Relaxed structures: SrSi2

Biaxial strain was applied to SrSi2 in the (111) plane. Positive strain is tensile. The atoms and the rest of the lattice relaxed, so that the only stress is the imposed one.

SrSi2 (P4132), relaxed in optB88-vdW (SIESTA):
{"group": "P4_132", "cell": {"a": 6.578}, "sites": [["Si", "8c", 0.076, 0.076, 0.076], ["Sr", "4a", 0.125, 0.625, 0.875]]}

SrSi2 (P4132), -1.5% biaxial strain in the (111) plane, relaxed in r2SCAN (VASP):
{"group": "R32", "cell": {"a": 9.109, "c": 11.406}, "sites": [["Si", "6c", 0, 0, 0.2966], ["Si", "18f", 0.0514, 0.6042, 0.4018], ["Sr", "3a", 0, 0, 0], ["Sr", "9e", 0, 0.2498, 0.5]]}

SrSi2 (P4132), -1.5% biaxial strain in the (111) plane, relaxed in PBEsol (GPAW):
{"group": "R32", "cell": {"a": 9.051, "c": 11.344}, "sites": [["Si", "6c", 0, 0, 0.2981], ["Si", "18f", 0.0502, 0.6021, 0.4014], ["Sr", "3a", 0, 0, 0], ["Sr", "9e", 0, 0.2497, 0.5]]}

SrSi2 (P4132), -3% biaxial strain in the (111) plane, relaxed in r2SCAN (VASP):
{"group": "R32", "cell": {"a": 8.97, "c": 11.499}, "sites": [["Si", "6c", 0, 0, 0.2971], ["Si", "18f", 0.0501, 0.6035, 0.4024], ["Sr", "3a", 0, 0, 0], ["Sr", "9e", 0, 0.2494, 0.5]]}

SrSi2 (P4132), -3% biaxial strain in the (111) plane, relaxed in PBEsol (GPAW):
{"group": "R32", "cell": {"a": 8.913, "c": 11.446}, "sites": [["Si", "6c", 0, 0, 0.2986], ["Si", "18f", 0.0488, 0.6013, 0.4021], ["Sr", "3a", 0, 0, 0], ["Sr", "9e", 0, 0.2492, 0.5]]}

SrSi2 (P4132), -4.5% biaxial strain in the (111) plane, relaxed in r2SCAN (VASP):
{"group": "R32", "cell": {"a": 8.831, "c": 11.609}, "sites": [["Si", "6c", 0, 0, 0.2978], ["Si", "18f", 0.0487, 0.6027, 0.4031], ["Sr", "3a", 0, 0, 0], ["Sr", "9e", 0, 0.2489, 0.5]]}

SrSi2 (P4132), -4.5% biaxial strain in the (111) plane, relaxed in PBEsol (GPAW):
{"group": "R32", "cell": {"a": 8.775, "c": 11.57}, "sites": [["Si", "6c", 0, 0, 0.2994], ["Si", "18f", 0.0472, 0.6005, 0.4028], ["Sr", "3a", 0, 0, 0], ["Sr", "9e", 0, 0.2486, 0.5]]}

SrSi2 (P4132), -4.5% biaxial strain in the (111) plane, relaxed in optB88-vdW (SIESTA):
{"group": "R32", "cell": {"a": 8.884, "c": 11.721}, "sites": [["Si", "6c", 0, 0, 0.3007], ["Si", "18f", 0.047, 0.5997, 0.4027], ["Sr", "3a", 0, 0, 0], ["Sr", "9e", 0, 0.2487, 0.5]]}

SrSi2 (P4132), -4.5% biaxial strain in the (111) plane, other dimensions held, relaxed in r2SCAN (VASP):
{"group": "R32", "cell": {"a": 8.831, "c": 11.326}, "sites": [["Si", "6c", 0, 0, 0.2975], ["Si", "18f", 0.0495, 0.6025, 0.4023], ["Sr", "3a", 0, 0, 0], ["Sr", "9e", 0, 0.249, 0.5]]}

SrSi2 (P4132), -4.5% biaxial strain in the (111) plane, other dimensions held, relaxed in PBEsol (GPAW):
{"group": "R32", "cell": {"a": 8.775, "c": 11.254}, "sites": [["Si", "6c", 0, 0, 0.2992], ["Si", "18f", 0.0482, 0.6002, 0.4018], ["Sr", "3a", 0, 0, 0], ["Sr", "9e", 0, 0.2488, 0.5]]}
